Relaxed structures: TiInO3

In TiInO3, every In atom was replaced by Al, Sc or Ga. Each began in the structure of TiInO3, and the atoms and the lattice relaxed within its symmetry.

TiGaO3 (R3c), spin-polarized, relaxed in LDA (VASP):
{"group": "R3c", "cell": {"a": 5.048, "c": 13.496}, "sites": [["Ga", "6a", 0, 0, 0.3564], ["O", "18b", 0.0302, 0.3592, 0.4151], ["Ti", "6a", 0, 0, 0.1483]]}

TiScO3 (R3c), held on the lattice of TiInO3, spin-polarized, relaxed in LDA (VASP):
{"group": "R3c", "cell": {"a": 5.417, "c": 12.999}, "sites": [["O", "18b", 0.0227, 0.382, 0.4142], ["Sc", "6a", 0, 0, 0.3608], ["Ti", "6a", 0, 0, 0.1465]]}
